Relaxed structures: Ag2Sc2S3Se

Biaxial strain was applied to Ag2Sc2S3Se in the (001) plane. Positive strain is tensile. Indices refer to the conventional cell of the ordered crystal (C2). On the tetragonal axes of the simpler crystal in which S and Se aren't told apart, (001) is of the type {101}. The atoms and the rest of the lattice relaxed, so that the only stress is the imposed one.

Ag2Sc2S3Se (C2), -2% biaxial strain in the (001) plane, relaxed in r2SCAN:
{"group": "C2", "cell": {"a": 12.813, "b": 5.744, "c": 5.982, "beta": 116.03}, "sites": [["Ag", "4c", 0.1329, 0.5235, 0.8714], ["S", "2b", 0, 0.7672, 0.5], ["S", "4c", 0.2487, 0.2487, 0.7287], ["Sc", "4c", 0.1266, 0.9989, 0.3799], ["Se", "2a", 0, 0.2449, 0]]}

Ag2Sc2S3Se (C2), -2% biaxial strain in the (001) plane, relaxed in PBEsol:
{"group": "C2", "cell": {"a": 12.781, "b": 5.645, "c": 5.82, "beta": 115.12}, "sites": [["Ag", "4c", 0.1318, 0.5225, 0.8628], ["S", "2b", 0, 0.766, 0.5], ["S", "4c", 0.2496, 0.7451, 0.2622], ["Sc", "4c", 0.1276, 0.0005, 0.3797], ["Se", "2a", 0, 0.252, 0]]}

Ag2Sc2S3Se (C2), -1% biaxial strain in the (001) plane, relaxed in r2SCAN:
{"group": "C2", "cell": {"a": 12.942, "b": 5.803, "c": 5.903, "beta": 116.15}, "sites": [["Ag", "4c", 0.132, 0.5194, 0.8687], ["S", "2b", 0, 0.7707, 0.5], ["S", "4c", 0.2498, 0.2508, 0.7303], ["Sc", "4c", 0.1272, 0.9989, 0.3821], ["Se", "2a", 0, 0.2455, 0]]}

Ag2Sc2S3Se (C2), -1% biaxial strain in the (001) plane, relaxed in PBEsol:
{"group": "C2", "cell": {"a": 12.911, "b": 5.703, "c": 5.749, "beta": 115.46}, "sites": [["Ag", "4c", 0.1313, 0.5196, 0.8644], ["S", "2b", 0, 0.767, 0.5], ["S", "4c", 0.2497, 0.7495, 0.2623], ["Sc", "4c", 0.1278, 0.9989, 0.3824], ["Se", "2a", 0, 0.2514, 0]]}

Ag2Sc2S3Se (C2), +1% biaxial strain in the (001) plane, relaxed in r2SCAN:
{"group": "C2", "cell": {"a": 13.081, "b": 5.92, "c": 5.737, "beta": 115.34}, "sites": [["Ag", "4c", 0.1304, 0.4874, 0.3968], ["S", "2b", 0, 0.2236, 0.5], ["S", "4c", 0.2485, 0.2453, 0.2296], ["Sc", "4c", 0.1283, 0.0017, 0.8704], ["Se", "2a", 0, 0.7533, 0]]}

Ag2Sc2S3Se (C2), +1% biaxial strain in the (001) plane, relaxed in PBEsol:
{"group": "C2", "cell": {"a": 13.027, "b": 5.818, "c": 5.586, "beta": 114.56}, "sites": [["Ag", "4c", 0.1305, 0.4863, 0.3952], ["S", "2b", 0, 0.2307, 0.5], ["S", "4c", 0.2492, 0.2434, 0.2363], ["Sc", "4c", 0.1286, 0.0032, 0.869], ["Se", "2a", 0, 0.7492, 0]]}

Ag2Sc2S3Se (C2), +2% biaxial strain in the (001) plane, relaxed in r2SCAN:
{"group": "C2", "cell": {"a": 13.079, "b": 5.979, "c": 5.647, "beta": 114.17}, "sites": [["Ag", "4c", 0.1296, 0.4903, 0.3976], ["S", "2b", 0, 0.2213, 0.5], ["S", "4c", 0.2479, 0.2435, 0.2292], ["Sc", "4c", 0.1288, 0.0019, 0.8693], ["Se", "2a", 0, 0.7529, 0]]}

Ag2Sc2S3Se (C2), +2% biaxial strain in the (001) plane, relaxed in PBEsol:
{"group": "C2", "cell": {"a": 13.015, "b": 5.875, "c": 5.494, "beta": 113.32}, "sites": [["Ag", "4c", 0.1302, 0.4888, 0.3936], ["S", "2b", 0, 0.2296, 0.5], ["S", "4c", 0.2491, 0.2403, 0.2361], ["Sc", "4c", 0.129, 0.0041, 0.867], ["Se", "2a", 0, 0.7496, 0]]}

Ag2Sc2S3Se (C2), +2% biaxial strain in the (001) plane, other dimensions held, relaxed in r2SCAN:
{"group": "C2", "cell": {"a": 13.196, "b": 5.979, "c": 5.843, "beta": 115.53}, "sites": [["Ag", "4c", 0.1303, 0.4869, 0.3943], ["S", "2b", 0, 0.2215, 0.5], ["S", "4c", 0.2493, 0.2444, 0.2272], ["Sc", "4c", 0.1282, 0.0023, 0.8702], ["Se", "2a", 0, 0.7568, 0]]}

Ag2Sc2S3Se (C2), +2% biaxial strain in the (001) plane, other dimensions held, relaxed in PBEsol:
{"group": "C2", "cell": {"a": 13.153, "b": 5.875, "c": 5.692, "beta": 114.81}, "sites": [["Ag", "4c", 0.1304, 0.4855, 0.393], ["S", "2b", 0, 0.2289, 0.5], ["S", "4c", 0.2499, 0.243, 0.2346], ["Sc", "4c", 0.1285, 0.0037, 0.8692], ["Se", "2a", 0, 0.7523, 0]]}
